Relaxed structures: HgZnSe2

One point defect at a time was put into HgZnSe2: Zn vacancy; Se vacancy (next to 3 Hg and 1 Zn); F interstitial. The perfect cell has 32 atoms. Its lattice was held, and the atoms relaxed.

A neutral Zn vacancy in HgZnSe2 (Pmn21), 32-atom cell, relaxed in PBEsol:
31
Lattice="-8.2694 0 -5.8852 8.2694 0 -5.8852 0 -8.3325 -5.8852" pbc="T T T"
Se -2.029 -7.182 -13.409
Se 2.029 -7.182 -13.409
Hg -4.138 -7.186 -11.798
Hg 4.138 -7.186 -11.798
Hg 0 -7.089 -11.65
Se 0 -1.363 -10.633
Se -4.12 -5.063 -10.199
Se 4.12 -5.063 -10.199
Se 0 -4.923 -10.237
Zn -2.002 -5.134 -8.864
Zn 2.002 -5.134 -8.864
Hg -1.947 -1.113 -8.911
Hg 1.947 -1.113 -8.911
Zn -6.172 -5.073 -8.804
Zn 6.172 -5.073 -8.804
Se -2.031 -7.193 -7.521
Se 2.031 -7.193 -7.521
Se -2.054 -3.236 -7.271
Se 2.054 -3.236 -7.271
Se -6.263 -3.28 -7.158
Se 6.263 -3.28 -7.158
Zn -4.156 -3.191 -5.962
Zn 4.156 -3.191 -5.962
Zn 0 -3.18 -5.895
Hg 0 -7.286 -5.749
Se -4.134 -1.146 -4.572
Se 4.134 -1.146 -4.572
Se 0 -1.129 -4.542
Se 0 -5.064 -4.292
Hg -2.096 -1.251 -2.866
Hg 2.096 -1.251 -2.866

A neutral Zn vacancy in HgZnSe2 (Pmn21), 32-atom cell, relaxed in r2SCAN:
31
Lattice="-8.3213 0 -5.9186 8.3213 0 -5.9186 0 -8.3978 -5.9186" pbc="T T T"
Se -2.044 -7.238 -13.493
Se 2.044 -7.238 -13.493
Hg -4.167 -7.238 -11.867
Hg 4.167 -7.238 -11.867
Hg 0 -7.128 -11.718
Se 0 -1.331 -10.682
Se -4.144 -5.1 -10.258
Se 4.144 -5.1 -10.258
Se 0 -4.988 -10.262
Hg -1.965 -1.131 -8.958
Hg 1.965 -1.131 -8.958
Zn -2.024 -5.179 -8.906
Zn 2.024 -5.179 -8.906
Zn -6.206 -5.123 -8.858
Zn 6.206 -5.123 -8.858
Se -2.043 -7.249 -7.568
Se 2.043 -7.249 -7.568
Se -2.066 -3.269 -7.309
Se 2.066 -3.269 -7.309
Se -6.269 -3.318 -7.218
Se 6.269 -3.318 -7.218
Zn -4.174 -3.214 -5.989
Zn 4.174 -3.214 -5.989
Zn 0 -3.198 -5.931
Hg 0 -7.314 -5.767
Se -4.156 -1.156 -4.606
Se 4.156 -1.156 -4.606
Se 0 -1.136 -4.582
Se 0 -5.08 -4.312
Hg -2.101 -1.271 -2.88
Hg 2.101 -1.271 -2.88

A neutral Se vacancy (next to 3 Hg and 1 Zn) in HgZnSe2 (Pmn21), 32-atom cell, relaxed in PBEsol:
31
Lattice="-8.2694 0 -5.8852 8.2694 0 -5.8852 0 -8.3325 -5.8852" pbc="T T T"
Se -1.909 -7.165 -13.231
Se 1.909 -7.165 -13.231
Hg -4.137 -7.246 -11.803
Hg 4.137 -7.246 -11.803
Zn 0 -3.243 -11.817
Hg 0 -7.636 -11.249
Se 0 -1.185 -10.416
Se -4.153 -5.085 -10.188
Se 0 -5.103 -10.181
Se 4.153 -5.085 -10.188
Zn -2.082 -5.128 -8.825
Zn 2.082 -5.128 -8.825
Hg -2.149 -0.985 -8.843
Hg 2.149 -0.985 -8.843
Zn -6.19 -5.093 -8.735
Zn 6.19 -5.093 -8.735
Se -2.069 -7.209 -7.55
Se 2.069 -7.209 -7.55
Se -2.097 -3.211 -7.265
Se 2.097 -3.211 -7.265
Se -6.234 -3.088 -7.324
Se 6.234 -3.088 -7.324
Zn 0 -3.643 -6.157
Hg 0 -7.243 -5.902
Zn -4.174 -3.153 -5.866
Zn 4.174 -3.153 -5.866
Se -3.926 -1.145 -4.473
Se 3.926 -1.145 -4.473
Se 0 -5.096 -4.251
Hg -1.435 -1.008 -3.339
Hg 1.435 -1.008 -3.339

A neutral Se vacancy (next to 3 Hg and 1 Zn) in HgZnSe2 (Pmn21), 32-atom cell, relaxed in r2SCAN:
31
Lattice="-8.3213 0 -5.9186 8.3213 0 -5.9186 0 -8.3978 -5.9186" pbc="T T T"
Se -1.943 -7.212 -13.315
Se 1.943 -7.212 -13.315
Hg -4.182 -7.298 -11.857
Hg 4.182 -7.298 -11.857
Zn 0 -3.268 -11.884
Hg 0 -7.657 -11.346
Se 0 -1.205 -10.467
Se -4.18 -5.118 -10.235
Se 0 -5.136 -10.233
Se 4.18 -5.118 -10.235
Zn -2.095 -5.17 -8.869
Zn 2.095 -5.17 -8.869
Hg -2.171 -0.986 -8.889
Hg 2.171 -0.986 -8.889
Zn -6.231 -5.123 -8.784
Zn 6.231 -5.123 -8.784
Se -2.08 -7.263 -7.597
Se 2.08 -7.263 -7.597
Se -6.269 -3.125 -7.352
Se 6.269 -3.125 -7.352
Se -2.103 -3.243 -7.298
Se 2.103 -3.243 -7.298
Zn 0 -3.687 -6.196
Hg 0 -7.321 -5.933
Zn -4.199 -3.187 -5.898
Zn 4.199 -3.187 -5.898
Se -3.948 -1.163 -4.506
Se 3.948 -1.163 -4.506
Se 0 -5.128 -4.276
Hg -1.434 -1.019 -3.388
Hg 1.434 -1.019 -3.388

A neutral F interstitial in HgZnSe2 (Pmn21), 32-atom cell, relaxed in PBEsol:
33
Lattice="-8.2694 0 -5.8852 8.2694 0 -5.8852 0 -8.3325 -5.8852" pbc="T T T"
Se 2.071 -7.303 -13.409
Se -2.067 -7.098 -13.439
Hg -4.128 -7.232 -11.8
Hg -0.007 -7.232 -11.8
Zn 0.015 -3.273 -11.766
Hg 4.061 -7.289 -11.715
Se 0.013 -1.238 -10.419
Se -4.115 -5.144 -10.174
Se -0.019 -5.144 -10.174
Se 3.985 -5.226 -10.122
Zn 6.202 -4.955 -8.979
Zn -2.067 -5.19 -8.839
Hg 2.066 -1.345 -8.757
Hg -2.067 -1.066 -8.793
Zn -6.113 -5.198 -8.746
Zn 1.978 -5.198 -8.746
Se 2.064 -7.303 -7.524
Se -2.067 -7.165 -7.397
Se -2.067 -3.269 -7.355
Se 6.202 -3.258 -7.18
Se -6.117 -3.363 -7.118
Se 1.983 -3.363 -7.118
Zn 4.12 -3.273 -5.881
Hg 0.073 -7.289 -5.83
Zn -3.882 -3.263 -5.673
Zn -0.253 -3.263 -5.673
Se 4.122 -1.238 -4.534
Se -4.158 -1.122 -4.509
Se 0.023 -1.122 -4.509
F -2.067 -3.37 -4.443
Se 0.15 -5.226 -4.237
Hg 2.069 -1.345 -2.872
Hg -2.067 -1.095 -2.865

A neutral F interstitial in HgZnSe2 (Pmn21), 32-atom cell, relaxed in r2SCAN:
33
Lattice="-8.3213 0 -5.9186 8.3213 0 -5.9186 0 -8.3978 -5.9186" pbc="T T T"
Se 2.088 -7.367 -13.501
Se -2.08 -7.146 -13.518
Hg -4.164 -7.272 -11.873
Hg 0.003 -7.272 -11.873
Hg 4.079 -7.345 -11.78
Zn 0.012 -3.297 -11.83
Se 0.013 -1.25 -10.483
Se 4.008 -5.263 -10.181
Se -4.141 -5.176 -10.227
Se -0.02 -5.176 -10.227
Zn 6.241 -4.979 -9.038
Zn -2.08 -5.234 -8.887
Zn -6.154 -5.244 -8.794
Zn 1.993 -5.244 -8.794
Hg 2.082 -1.391 -8.804
Hg -2.08 -1.063 -8.834
Se 2.073 -7.367 -7.582
Se -2.08 -7.218 -7.443
Se -2.08 -3.296 -7.402
Se -6.163 -3.405 -7.154
Se 2.002 -3.405 -7.154
Se 6.241 -3.286 -7.219
Hg 0.081 -7.345 -5.862
Zn 4.149 -3.297 -5.912
Zn -3.873 -3.283 -5.683
Zn -0.287 -3.283 -5.683
Se 4.148 -1.25 -4.564
F -2.08 -3.392 -4.461
Se -4.189 -1.124 -4.546
Se 0.029 -1.124 -4.546
Se 0.153 -5.263 -4.262
Hg 2.079 -1.391 -2.885
Hg -2.08 -1.103 -2.885
